Relaxed structures: GaSb

In GaSb, a fraction x of the Ga atoms was replaced by Al. Every composition used one cell of 8 atoms with 4 of these sites, and the atoms and the lattice relaxed.

GaSb (F-43m), relaxed in PBE+D4 (CP2K):
{"group": "F-43m", "cell": {"a": 6.136}, "sites": [["Ga", "4a", 0, 0, 0], ["Sb", "4d", 0.25, 0.25, 0.75]]}

AlGa3Sb4 (P-43m), relaxed in PBE+D3(BJ) (VASP):
{"group": "P-43m", "cell": {"a": 6.136}, "sites": [["Al", "1a", 0, 0, 0], ["Ga", "3c", 0, 0.5, 0.5], ["Sb", "4e", 0.2503, 0.2503, 0.7497]]}

AlGa3Sb4 (P-43m), relaxed in PBE+D4 (CP2K):
{"group": "P-43m", "cell": {"a": 6.14}, "sites": [["Al", "1a", 0, 0, 0], ["Ga", "3c", 0, 0.5, 0.5], ["Sb", "4e", 0.25, 0.25, 0.75]]}

AlGaSb2 (P-4m2), relaxed in PBE+D3(BJ) (VASP):
{"group": "P-4m2", "cell": {"a": 4.345, "c": 6.142}, "sites": [["Al", "1c", 0.5, 0.5, 0.5], ["Ga", "1a", 0, 0, 0], ["Sb", "2g", 0, 0.5, 0.2496]]}

AlGaSb2 (P-4m2), relaxed in PBE+D4 (CP2K):
{"group": "P-4m2", "cell": {"a": 4.348, "c": 6.145}, "sites": [["Al", "1c", 0.5, 0.5, 0.5], ["Ga", "1a", 0, 0, 0], ["Sb", "2g", 0, 0.5, 0.2502]]}

Al3GaSb4 (P-43m), relaxed in PBE+D3(BJ) (VASP):
{"group": "P-43m", "cell": {"a": 6.151}, "sites": [["Al", "3d", 0, 0, 0.5], ["Ga", "1b", 0.5, 0.5, 0.5], ["Sb", "4e", 0.2501, 0.2501, 0.2501]]}

Al3GaSb4 (P-43m), relaxed in PBE+D4 (CP2K):
{"group": "P-43m", "cell": {"a": 6.154}, "sites": [["Al", "3d", 0, 0, 0.5], ["Ga", "1b", 0.5, 0.5, 0.5], ["Sb", "4e", 0.2498, 0.2498, 0.2498]]}

AlSb (F-43m), relaxed in PBE+D3(BJ) (VASP):
{"group": "F-43m", "cell": {"a": 6.157}, "sites": [["Al", "4a", 0, 0, 0], ["Sb", "4d", 0.25, 0.25, 0.75]]}

AlSb (F-43m), relaxed in PBE+D4 (CP2K):
{"group": "F-43m", "cell": {"a": 6.16}, "sites": [["Al", "4a", 0, 0, 0], ["Sb", "4d", 0.25, 0.25, 0.75]]}
